Relaxed structures: Sr4Zn3Ga

In Sr4Zn3Ga, every Zn atom was replaced by Ag, Cd or Hg. Each began in the structure of Sr4Zn3Ga, and the atoms and the lattice relaxed within its symmetry.

Sr4Zn3Ga (Pmm2), relaxed in PBEsol (our DFT code):
{"group": "Pmm2", "cell": {"a": 4.513, "b": 4.782, "c": 11.118}, "sites": [["Ga", "1d", 0.5, 0.5, 0.0891], ["Sr", "1a", 0, 0, 0.9987], ["Sr", "1b", 0, 0.5, 0.4966], ["Sr", "1c", 0.5, 0, 0.2848], ["Sr", "1d", 0.5, 0.5, 0.7889], ["Zn", "1a", 0, 0, 0.6944], ["Zn", "1b", 0, 0.5, 0.1927], ["Zn", "1c", 0.5, 0, 0.59]]}

Sr4Zn3Ga (Pmm2), relaxed in r2SCAN+SOC (our DFT code):
{"group": "Pmm2", "cell": {"a": 4.569, "b": 4.912, "c": 11.107}, "sites": [["Ga", "1d", 0.5, 0.5, 0.0915], ["Sr", "1a", 0, 0, 0.9989], ["Sr", "1b", 0, 0.5, 0.4961], ["Sr", "1c", 0.5, 0, 0.2849], ["Sr", "1d", 0.5, 0.5, 0.7894], ["Zn", "1a", 0, 0, 0.6917], ["Zn", "1b", 0, 0.5, 0.1899], ["Zn", "1c", 0.5, 0, 0.5927]]}

Sr4Zn3Ga (Pmm2), relaxed in HSE06 (our DFT code):
{"group": "Pmm2", "cell": {"a": 4.615, "b": 4.926, "c": 11.427}, "sites": [["Ga", "1d", 0.5, 0.5, 0.0907], ["Sr", "1a", 0, 0, 0.0002], ["Sr", "1b", 0, 0.5, 0.4968], ["Sr", "1c", 0.5, 0, 0.2824], ["Sr", "1d", 0.5, 0.5, 0.7904], ["Zn", "1a", 0, 0, 0.6953], ["Zn", "1b", 0, 0.5, 0.1894], ["Zn", "1c", 0.5, 0, 0.5898]]}

Sr4Zn3Ga (Pmm2), relaxed in HISS (our DFT code):
{"group": "Pmm2", "cell": {"a": 4.607, "b": 4.943, "c": 11.405}, "sites": [["Ga", "1d", 0.5, 0.5, 0.0921], ["Sr", "1a", 0, 0, 0.0004], ["Sr", "1b", 0, 0.5, 0.4965], ["Sr", "1c", 0.5, 0, 0.2824], ["Sr", "1d", 0.5, 0.5, 0.7909], ["Zn", "1a", 0, 0, 0.6941], ["Zn", "1b", 0, 0.5, 0.1875], ["Zn", "1c", 0.5, 0, 0.5912]]}

Sr4Zn3Ga (Pmm2), relaxed in LDA (SIESTA) (doubtful: it relaxed to a cell whose proportions differ from the given one's by over 8%):
{"group": "Pmm2", "cell": {"a": 4.381, "b": 4.501, "c": 11.473}, "sites": [["Ga", "1d", 0.5, 0.5, 0.919], ["Sr", "1a", 0, 0, 0.002], ["Sr", "1b", 0, 0.5, 0.7142], ["Sr", "1c", 0.5, 0, 0.5029], ["Sr", "1d", 0.5, 0.5, 0.2113], ["Zn", "1a", 0, 0, 0.3022], ["Zn", "1b", 0, 0.5, 0.4128], ["Zn", "1c", 0.5, 0, 0.8006]]}

Sr4Ag3Ga (Pmm2), relaxed in PBEsol (our DFT code):
{"group": "Pmm2", "cell": {"a": 4.365, "b": 4.712, "c": 11.722}, "sites": [["Ag", "1a", 0, 0, 0.2901], ["Ag", "1b", 0, 0.5, 0.426], ["Ag", "1c", 0.5, 0, 0.7982], ["Ga", "1d", 0.5, 0.5, 0.9213], ["Sr", "1a", 0, 0, 0.9986], ["Sr", "1b", 0, 0.5, 0.7164], ["Sr", "1c", 0.5, 0, 0.4991], ["Sr", "1d", 0.5, 0.5, 0.215]]}

Sr4Ag3Ga (Pmm2), relaxed in r2SCAN+SOC (our DFT code):
{"group": "Pmm2", "cell": {"a": 4.435, "b": 4.778, "c": 11.878}, "sites": [["Ag", "1a", 0, 0, 0.2904], ["Ag", "1b", 0, 0.5, 0.4252], ["Ag", "1c", 0.5, 0, 0.7987], ["Ga", "1d", 0.5, 0.5, 0.9221], ["Sr", "1a", 0, 0, 0.9974], ["Sr", "1b", 0, 0.5, 0.718], ["Sr", "1c", 0.5, 0, 0.4986], ["Sr", "1d", 0.5, 0.5, 0.2144]]}

Sr4Ag3Ga (Pmm2), relaxed in HISS (our DFT code):
{"group": "Pmm2", "cell": {"a": 4.437, "b": 4.856, "c": 12.16}, "sites": [["Ag", "1a", 0, 0, 0.2902], ["Ag", "1b", 0, 0.5, 0.4244], ["Ag", "1c", 0.5, 0, 0.8021], ["Ga", "1d", 0.5, 0.5, 0.9207], ["Sr", "1a", 0, 0, 0.9975], ["Sr", "1b", 0, 0.5, 0.7193], ["Sr", "1c", 0.5, 0, 0.4984], ["Sr", "1d", 0.5, 0.5, 0.2123]]}

Sr4Ag3Ga (Pmm2), relaxed in LDA (SIESTA):
{"group": "Pmm2", "cell": {"a": 4.277, "b": 4.662, "c": 11.518}, "sites": [["Ag", "1a", 0, 0, 0.2901], ["Ag", "1b", 0, 0.5, 0.4261], ["Ag", "1c", 0.5, 0, 0.7955], ["Ga", "1d", 0.5, 0.5, 0.9227], ["Sr", "1a", 0, 0, 0.9996], ["Sr", "1b", 0, 0.5, 0.7156], ["Sr", "1c", 0.5, 0, 0.5011], ["Sr", "1d", 0.5, 0.5, 0.2141]]}

Sr4Cd3Ga (Pmm2), relaxed in PBEsol (our DFT code):
{"group": "Pmm2", "cell": {"a": 4.337, "b": 4.908, "c": 12.277}, "sites": [["Cd", "1a", 0, 0, 0.2895], ["Cd", "1b", 0, 0.5, 0.4239], ["Cd", "1c", 0.5, 0, 0.7958], ["Ga", "1d", 0.5, 0.5, 0.9257], ["Sr", "1a", 0, 0, 0.0003], ["Sr", "1b", 0, 0.5, 0.7189], ["Sr", "1c", 0.5, 0, 0.5071], ["Sr", "1d", 0.5, 0.5, 0.2037]]}

Sr4Cd3Ga (Pmm2), relaxed in r2SCAN+SOC (our DFT code):
{"group": "Pmm2", "cell": {"a": 4.434, "b": 4.952, "c": 12.428}, "sites": [["Cd", "1a", 0, 0, 0.2896], ["Cd", "1b", 0, 0.5, 0.4233], ["Cd", "1c", 0.5, 0, 0.7961], ["Ga", "1d", 0.5, 0.5, 0.9261], ["Sr", "1a", 0, 0, 0.9987], ["Sr", "1b", 0, 0.5, 0.7209], ["Sr", "1c", 0.5, 0, 0.5059], ["Sr", "1d", 0.5, 0.5, 0.2043]]}

Sr4Cd3Ga (Pmm2), relaxed in HISS (our DFT code):
{"group": "Pmm2", "cell": {"a": 4.37, "b": 4.998, "c": 12.792}, "sites": [["Cd", "1a", 0, 0, 0.2912], ["Cd", "1b", 0, 0.5, 0.4206], ["Cd", "1c", 0.5, 0, 0.7975], ["Ga", "1d", 0.5, 0.5, 0.9253], ["Sr", "1a", 0, 0, 0.9998], ["Sr", "1b", 0, 0.5, 0.7203], ["Sr", "1c", 0.5, 0, 0.5092], ["Sr", "1d", 0.5, 0.5, 0.201]]}

Sr4Cd3Ga (Pmm2), relaxed in LDA (SIESTA):
{"group": "Pmm2", "cell": {"a": 4.161, "b": 4.86, "c": 12.116}, "sites": [["Cd", "1a", 0, 0, 0.2888], ["Cd", "1b", 0, 0.5, 0.4251], ["Cd", "1c", 0.5, 0, 0.7934], ["Ga", "1d", 0.5, 0.5, 0.9273], ["Sr", "1a", 0, 0, 0.0019], ["Sr", "1b", 0, 0.5, 0.7165], ["Sr", "1c", 0.5, 0, 0.5075], ["Sr", "1d", 0.5, 0.5, 0.2044]]}

Sr4Hg3Ga (Pmm2), relaxed in PBEsol (our DFT code):
{"group": "Pmm2", "cell": {"a": 4.27, "b": 4.913, "c": 12.013}, "sites": [["Ga", "1d", 0.5, 0.5, 0.9285], ["Hg", "1a", 0, 0, 0.2823], ["Hg", "1b", 0, 0.5, 0.4332], ["Hg", "1c", 0.5, 0, 0.7901], ["Sr", "1a", 0, 0, 0.9994], ["Sr", "1b", 0, 0.5, 0.7178], ["Sr", "1c", 0.5, 0, 0.502], ["Sr", "1d", 0.5, 0.5, 0.2117]]}

Sr4Hg3Ga (Pmm2), relaxed in r2SCAN+SOC (our DFT code):
{"group": "Pmm2", "cell": {"a": 4.317, "b": 4.912, "c": 12.159}, "sites": [["Ga", "1d", 0.5, 0.5, 0.929], ["Hg", "1a", 0, 0, 0.2801], ["Hg", "1b", 0, 0.5, 0.4355], ["Hg", "1c", 0.5, 0, 0.7893], ["Sr", "1a", 0, 0, 0.9977], ["Sr", "1b", 0, 0.5, 0.7191], ["Sr", "1c", 0.5, 0, 0.5], ["Sr", "1d", 0.5, 0.5, 0.2142]]}

Sr4Hg3Ga (Pmm2), relaxed in HSE06 (our DFT code):
{"group": "Pmm2", "cell": {"a": 4.327, "b": 4.967, "c": 12.483}, "sites": [["Ga", "1d", 0.5, 0.5, 0.927], ["Hg", "1a", 0, 0, 0.2834], ["Hg", "1b", 0, 0.5, 0.4318], ["Hg", "1c", 0.5, 0, 0.7916], ["Sr", "1a", 0, 0, 0.9987], ["Sr", "1b", 0, 0.5, 0.7189], ["Sr", "1c", 0.5, 0, 0.5045], ["Sr", "1d", 0.5, 0.5, 0.2089]]}

Sr4Hg3Ga (Pmm2), relaxed in HISS (our DFT code):
{"group": "Pmm2", "cell": {"a": 4.331, "b": 4.946, "c": 12.508}, "sites": [["Ga", "1d", 0.5, 0.5, 0.926], ["Hg", "1a", 0, 0, 0.2844], ["Hg", "1b", 0, 0.5, 0.4305], ["Hg", "1c", 0.5, 0, 0.793], ["Sr", "1a", 0, 0, 0.9988], ["Sr", "1b", 0, 0.5, 0.7188], ["Sr", "1c", 0.5, 0, 0.5048], ["Sr", "1d", 0.5, 0.5, 0.2086]]}

Sr4Hg3Ga (Pmm2), relaxed in LDA (SIESTA):
{"group": "Pmm2", "cell": {"a": 4.202, "b": 4.734, "c": 11.855}, "sites": [["Ga", "1d", 0.5, 0.5, 0.9251], ["Hg", "1a", 0, 0, 0.2858], ["Hg", "1b", 0, 0.5, 0.4311], ["Hg", "1c", 0.5, 0, 0.7914], ["Sr", "1a", 0, 0, 0.0029], ["Sr", "1b", 0, 0.5, 0.7138], ["Sr", "1c", 0.5, 0, 0.5051], ["Sr", "1d", 0.5, 0.5, 0.2097]]}

Sr4Ag3Ga (Pmm2), held on the lattice of Sr4Zn3Ga, relaxed in r2SCAN (our DFT code):
{"group": "Pmm2", "cell": {"a": 4.573, "b": 4.904, "c": 11.117}, "sites": [["Ag", "1a", 0, 0, 0.7097], ["Ag", "1b", 0, 0.5, 0.1994], ["Ag", "1c", 0.5, 0, 0.5724], ["Ga", "1d", 0.5, 0.5, 0.0854], ["Sr", "1a", 0, 0, 0.0023], ["Sr", "1b", 0, 0.5, 0.4962], ["Sr", "1c", 0.5, 0, 0.2811], ["Sr", "1d", 0.5, 0.5, 0.7886]]}

Sr4Ag3Ga (Pmm2), held on the lattice of Sr4Zn3Ga, relaxed in PBEsol (our DFT code):
{"group": "Pmm2", "cell": {"a": 4.514, "b": 4.782, "c": 11.118}, "sites": [["Ag", "1a", 0, 0, 0.711], ["Ag", "1b", 0, 0.5, 0.2017], ["Ag", "1c", 0.5, 0, 0.5716], ["Ga", "1d", 0.5, 0.5, 0.0826], ["Sr", "1a", 0, 0, 0.0016], ["Sr", "1b", 0, 0.5, 0.4977], ["Sr", "1c", 0.5, 0, 0.2822], ["Sr", "1d", 0.5, 0.5, 0.7867]]}

Sr4Ag3Ga (Pmm2), held on the lattice of Sr4Zn3Ga, relaxed in r2SCAN+SOC (our DFT code):
{"group": "Pmm2", "cell": {"a": 4.572, "b": 4.904, "c": 11.118}, "sites": [["Ag", "1a", 0, 0, 0.7096], ["Ag", "1b", 0, 0.5, 0.1994], ["Ag", "1c", 0.5, 0, 0.5725], ["Ga", "1d", 0.5, 0.5, 0.0854], ["Sr", "1a", 0, 0, 0.0022], ["Sr", "1b", 0, 0.5, 0.4963], ["Sr", "1c", 0.5, 0, 0.2812], ["Sr", "1d", 0.5, 0.5, 0.7885]]}

Sr4Ag3Ga (Pmm2), held on the lattice of Sr4Zn3Ga, relaxed in HISS (our DFT code):
{"group": "Pmm2", "cell": {"a": 4.605, "b": 4.945, "c": 11.403}, "sites": [["Ag", "1a", 0, 0, 0.7097], ["Ag", "1b", 0, 0.5, 0.1982], ["Ag", "1c", 0.5, 0, 0.5718], ["Ga", "1d", 0.5, 0.5, 0.0864], ["Sr", "1a", 0, 0, 0.0024], ["Sr", "1b", 0, 0.5, 0.4966], ["Sr", "1c", 0.5, 0, 0.2797], ["Sr", "1d", 0.5, 0.5, 0.7902]]}

Sr4Ag3Ga (Pmm2), held on the lattice of Sr4Zn3Ga, relaxed in LDA (SIESTA):
{"group": "Pmm2", "cell": {"a": 4.453, "b": 4.583, "c": 11.106}, "sites": [["Ag", "1a", 0, 0, 0.7115], ["Ag", "1b", 0, 0.5, 0.2048], ["Ag", "1c", 0.5, 0, 0.5715], ["Ga", "1d", 0.5, 0.5, 0.0796], ["Sr", "1a", 0, 0, 0.0007], ["Sr", "1b", 0, 0.5, 0.4974], ["Sr", "1c", 0.5, 0, 0.2829], ["Sr", "1d", 0.5, 0.5, 0.7865]]}
